Relaxed structures: Sr2HfTiO6

One point defect at a time was put into Sr2HfTiO6: Sr-on-Ti antisite; Ti-on-Hf antisite. The perfect cell has 40 atoms. Its lattice was held, and the atoms relaxed.

A neutral Sr-on-Ti antisite in Sr2HfTiO6 (I4/m), 40-atom cell, relaxed in PBE (VASP):
40
Lattice="5.6701 -5.6701 0 5.6701 5.6701 0 -5.6701 0 8.1212" pbc="T T T"
O 4.27 -1.489 0.032
Hf 5.698 0.008 0.008
O 7.071 1.547 0.096
O 1.506 -1.367 0.244
O 7.207 -1.413 0.359
O -0.351 0.438 1.832
Sr 5.649 -2.777 1.88
Sr 2.932 0.015 1.924
Sr 5.605 2.734 1.904
O 3.1 -3.028 1.985
Sr 8.49 0.036 1.978
O 2.999 2.666 1.962
O 5.547 0.116 2.101
O 1.049 -2.003 3.796
O 6.7 -1.759 3.89
Hf 2.839 -2.821 4.028
O 4.007 -1.128 4.013
Sr 0.024 0.028 4.039
Ti 5.669 -0.023 4.048
O 2.028 1.016 4.019
O 7.297 1.063 4.048
Hf 2.807 2.839 4.042
O 3.735 4.572 4.037
O 4.577 1.633 4.221
O -1.351 1.709 4.708
O 5.795 -0.169 5.991
Sr 0.058 -2.833 6.094
Sr 2.921 -0.004 6.101
Sr -2.851 0.052 6.101
O 2.634 2.997 6.144
O 2.615 -2.582 6.161
Sr 0.042 2.94 6.222
O 0.431 -0.356 6.263
O 4.163 1.451 7.74
O -1.482 1.398 7.917
O 1.421 -4.145 8.009
Hf 0.015 -5.644 8.078
Ti -2.809 -2.833 8.09
Ti 2.83 -2.805 8.099
O -1.373 4.159 8.071

A neutral Ti-on-Hf antisite in Sr2HfTiO6 (I4/m), 40-atom cell, relaxed in PBE (VASP):
40
Lattice="5.6701 -5.6701 0 5.6701 5.6701 0 -5.6701 0 8.1212" pbc="T T T"
O 6.844 -4.098 0.005
O 4.368 -1.631 0.031
O 7.28 -1.277 0.004
O 1.531 -1.205 0.007
O 3.991 1.256 0.025
O 9.685 1.258 0.026
O 6.898 1.662 0.001
Ti 8.561 2.754 0.006
Ti 2.912 2.894 0.006
O 4.377 4.059 0.03
Sr 5.698 -2.886 2.001
O 2.782 -2.827 1.991
O -0.022 0.003 2.037
Sr 2.797 -0.004 1.999
Sr 8.577 -0.007 2.009
O 2.787 2.827 1.991
Sr 5.702 2.907 2
O 5.67 0.007 2.098
O -1.617 -1.159 4.04
Ti 0.004 0.003 4.034
Ti 5.675 0.004 4.015
O -1.167 1.614 4.039
Hf 2.84 -2.832 4.065
O 1.152 -1.601 4.064
O 6.821 -1.596 4.105
O 4.058 -1.155 4.084
O 1.599 1.158 4.062
O 7.263 1.158 4.116
O 4.507 1.608 4.093
Hf 2.84 2.836 4.065
O -0.042 0.003 6.047
Sr 0.031 -2.872 6.109
Sr -2.843 -0.009 6.108
Sr 2.898 -0.001 6.106
Sr 0.022 2.889 6.112
O 2.825 -2.839 6.154
O 5.616 0 6.157
O 2.818 2.847 6.154
Ti -5.55 0.023 8.081
Hf -0.006 0.007 8.103
